Relaxed structures: MgF2

One point defect at a time was put into strained MgF2: F vacancy; Mg vacancy. The perfect cell has 24 atoms. Its lattice was held, and the atoms relaxed.

A neutral F vacancy in MgF2 (P42/mnm), under +1.5% of biaxial strain in the (001) plane, 24-atom cell, spin-polarized, relaxed in PBE (VASP):
{"group": "Imm2", "cell": {"a": 6.724, "b": 12.231, "c": 6.724}, "sites": [["F", "2a", 0, 0, 0.6932], ["F", "2b", 0, 0.5, 0.3039], ["F", "2b", 0, 0.5, 0.6968], ["F", "4d", 0, 0.2503, 0.6972], ["F", "4d", 0, 0.2515, 0.3041], ["F", "8e", 0.1961, 0.1246, 0.0005], ["F", "8e", 0.1964, 0.3747, 0.9997], ["Mg", "2a", 0, 0, 0.9948], ["Mg", "2b", 0, 0.5, 0.9999], ["Mg", "4d", 0, 0.1263, 0.4999], ["Mg", "4d", 0, 0.2499, 0.0011], ["Mg", "4d", 0, 0.3755, 0.5013]]}

A neutral Mg vacancy in MgF2 (P42/mnm), under +1.5% of biaxial strain in the (001) plane, 24-atom cell, spin-polarized, relaxed in PBE (VASP):
{"group": "Immm", "cell": {"a": 6.724, "b": 6.724, "c": 12.231}, "sites": [["F", "4e", 0.1982, 0.5, 0.5], ["F", "4f", 0.1671, 0.5, 0], ["F", "8l", 0, 0.1959, 0.1262], ["F", "8l", 0, 0.2102, 0.3629], ["F", "8m", 0.1986, 0.5, 0.2522], ["Mg", "2a", 0, 0, 0], ["Mg", "4i", 0, 0, 0.2529], ["Mg", "4j", 0, 0.5, 0.1335], ["Mg", "4j", 0, 0.5, 0.3784]]}
